Relaxed structures: Sc2CuC2

In Sc2CuC2, a fraction x of the Cu atoms was replaced by Cr. Every composition used one cell of 10 atoms with 2 of these sites, and the atoms and the lattice relaxed.

Sc4CrCuC4 (Cm), relaxed in PBEsol (VASP):
{"group": "Cm", "cell": {"a": 10.271, "b": 4.625, "c": 6.372, "beta": 118.94}, "sites": [["C", "2a", 0.0137, 0.5, 0.2777], ["C", "2a", 0.186, 0, 0.1118], ["C", "2a", 0.3302, 0.5, 0.9161], ["C", "2a", 0.4664, 0, 0.7079], ["Cr", "2a", 0.3754, 0, 0.3781], ["Cu", "2a", 0.1427, 0.5, 0.6267], ["Sc", "2a", 0.0275, 0, 0.2613], ["Sc", "2a", 0.176, 0.5, 0.0901], ["Sc", "2a", 0.3225, 0, 0.8989], ["Sc", "2a", 0.4596, 0.5, 0.7312]]}

Sc2CrC2 (C2/m), relaxed in PBEsol (VASP):
{"group": "C2/m", "cell": {"a": 10.151, "b": 4.655, "c": 6.165, "beta": 116.6}, "sites": [["C", "4i", 0.006, 0.5, 0.2769], ["C", "4i", 0.1808, 0, 0.1051], ["Cr", "4i", 0.1407, 0.5, 0.6227], ["Sc", "4i", 0.0273, 0, 0.2666], ["Sc", "4i", 0.1782, 0.5, 0.1126]]}
